Relaxed structures: Zn2GaAl3O8

In Zn2GaAl3O8, every Ga atom was replaced by Sc or In. Each began in the structure of Zn2GaAl3O8, and the atoms and the lattice relaxed within its symmetry.

Zn2ScAl3O8 (Cm), relaxed in PBEsol (VASP):
{"group": "Cm", "cell": {"a": 17.253, "b": 3.129, "c": 5.485, "beta": 95.82}, "sites": [["Al", "2a", 0.0052, 0.5, 0.5019], ["Al", "2a", 0.006, 0, 0.0025], ["Al", "2a", 0.174, 0.5, 0.8919], ["O", "2a", 0.0548, 0, 0.3505], ["O", "2a", 0.06, 0.5, 0.8585], ["O", "2a", 0.1738, 0.5, 0.579], ["O", "2a", 0.1747, 0, 0.0345], ["O", "2a", 0.2894, 0.5, 0.9312], ["O", "2a", 0.3005, 0, 0.4323], ["O", "2a", 0.4512, 0, 0.1446], ["O", "2a", 0.4534, 0.5, 0.6555], ["Sc", "2a", 0.18, 0, 0.3887], ["Zn", "2a", 0.3375, 0, 0.1048], ["Zn", "2a", 0.3395, 0.5, 0.6239]]}

Zn2InAl3O8 (Cm), relaxed in PBEsol (VASP):
{"group": "Cm", "cell": {"a": 17.168, "b": 2.996, "c": 6.068, "beta": 93.55}, "sites": [["Al", "2a", 0.0171, 0, 0.0415], ["Al", "2a", 0.1768, 0.5, 0.9091], ["Al", "2a", 0.4897, 0, 0.4411], ["In", "2a", 0.1788, 0, 0.4024], ["O", "2a", 0.0548, 0, 0.3373], ["O", "2a", 0.0659, 0.5, 0.9327], ["O", "2a", 0.1652, 0.5, 0.6205], ["O", "2a", 0.1869, 0, 0.0641], ["O", "2a", 0.2947, 0.5, 0.9022], ["O", "2a", 0.3021, 0, 0.4127], ["O", "2a", 0.4478, 0, 0.1424], ["O", "2a", 0.4503, 0.5, 0.5845], ["Zn", "2a", 0.332, 0, 0.0956], ["Zn", "2a", 0.338, 0.5, 0.6139]]}

Zn2ScAl3O8 (Cm), held on the lattice of Zn2GaAl3O8, relaxed in PBEsol (VASP):
{"group": "Cm", "cell": {"a": 17.13, "b": 3.091, "c": 5.352, "beta": 95.98}, "sites": [["Al", "2a", 0.0058, 0.5, 0.5014], ["Al", "2a", 0.0062, 0, 0.0026], ["Al", "2a", 0.1731, 0.5, 0.8912], ["O", "2a", 0.0555, 0, 0.3497], ["O", "2a", 0.0598, 0.5, 0.8572], ["O", "2a", 0.1725, 0.5, 0.5757], ["O", "2a", 0.1737, 0, 0.0307], ["O", "2a", 0.288, 0.5, 0.9343], ["O", "2a", 0.3011, 0, 0.4354], ["O", "2a", 0.451, 0, 0.1458], ["O", "2a", 0.4533, 0.5, 0.6557], ["Sc", "2a", 0.1815, 0, 0.3875], ["Zn", "2a", 0.3382, 0, 0.1047], ["Zn", "2a", 0.3405, 0.5, 0.6281]]}
